Relaxed structures: TiO2

Biaxial strain was applied to TiO2 in the (100) plane. Positive strain is tensile. The atoms and the rest of the lattice relaxed, so that the only stress is the imposed one.

TiO2 (I41/amd), -1.6% biaxial strain in the (100) plane, relaxed in r2SCAN (VASP):
{"group": "Imma", "cell": {"a": 3.726, "b": 3.835, "c": 9.437}, "sites": [["O", "4e", 0, 0.25, 0.3344], ["O", "4e", 0, 0.25, 0.9156], ["Ti", "4e", 0, 0.25, 0.1222]]}

TiO2 (I41/amd), -1.6% biaxial strain in the (100) plane, relaxed in PBE (VASP):
{"group": "Imma", "cell": {"a": 3.742, "b": 3.856, "c": 9.556}, "sites": [["O", "4e", 0, 0.25, 0.1665], ["O", "4e", 0, 0.25, 0.5833], ["Ti", "4e", 0, 0.25, 0.3782]]}

TiO2 (I41/amd), -0.8% biaxial strain in the (100) plane, relaxed in r2SCAN (VASP):
{"group": "Imma", "cell": {"a": 3.756, "b": 3.811, "c": 9.513}, "sites": [["O", "4e", 0, 0.25, 0.3334], ["O", "4e", 0, 0.25, 0.9167], ["Ti", "4e", 0, 0.25, 0.1236]]}

TiO2 (I41/amd), -0.8% biaxial strain in the (100) plane, relaxed in PBE (VASP):
{"group": "Imma", "cell": {"a": 3.772, "b": 3.83, "c": 9.634}, "sites": [["O", "4e", 0, 0.25, 0.3325], ["O", "4e", 0, 0.25, 0.9177], ["Ti", "4e", 0, 0.25, 0.1234]]}

TiO2 (I41/amd), +0.8% biaxial strain in the (100) plane, relaxed in r2SCAN (VASP):
{"group": "Imma", "cell": {"a": 3.762, "b": 3.817, "c": 9.667}, "sites": [["O", "4e", 0, 0.25, 0.3316], ["O", "4e", 0, 0.25, 0.9187], ["Ti", "4e", 0, 0.25, 0.1236]]}

TiO2 (I41/amd), +0.8% biaxial strain in the (100) plane, relaxed in PBE (VASP):
{"group": "Imma", "cell": {"a": 3.776, "b": 3.833, "c": 9.79}, "sites": [["O", "4e", 0, 0.25, 0.3307], ["O", "4e", 0, 0.25, 0.9196], ["Ti", "4e", 0, 0.25, 0.1234]]}

TiO2 (I41/amd), +1.6% biaxial strain in the (100) plane, relaxed in r2SCAN (VASP):
{"group": "Imma", "cell": {"a": 3.738, "b": 3.847, "c": 9.743}, "sites": [["O", "4e", 0, 0.25, 0.1691], ["O", "4e", 0, 0.25, 0.5802], ["Ti", "4e", 0, 0.25, 0.3778]]}

TiO2 (I41/amd), +1.6% biaxial strain in the (100) plane, relaxed in PBE (VASP):
{"group": "Imma", "cell": {"a": 3.749, "b": 3.864, "c": 9.867}, "sites": [["O", "4e", 0, 0.25, 0.1698], ["O", "4e", 0, 0.25, 0.5793], ["Ti", "4e", 0, 0.25, 0.3782]]}

TiO2 (I41/amd), +1.6% biaxial strain in the (100) plane, other dimensions held, relaxed in r2SCAN (VASP):
{"group": "Imma", "cell": {"a": 3.786, "b": 3.847, "c": 9.743}, "sites": [["O", "4e", 0, 0.25, 0.3308], ["O", "4e", 0, 0.25, 0.9197], ["Ti", "4e", 0, 0.25, 0.1235]]}

TiO2 (I41/amd), +1.6% biaxial strain in the (100) plane, other dimensions held, relaxed in PBE (VASP):
{"group": "Imma", "cell": {"a": 3.803, "b": 3.864, "c": 9.867}, "sites": [["O", "4e", 0, 0.25, 0.17], ["O", "4e", 0, 0.25, 0.5793], ["Ti", "4e", 0, 0.25, 0.3767]]}
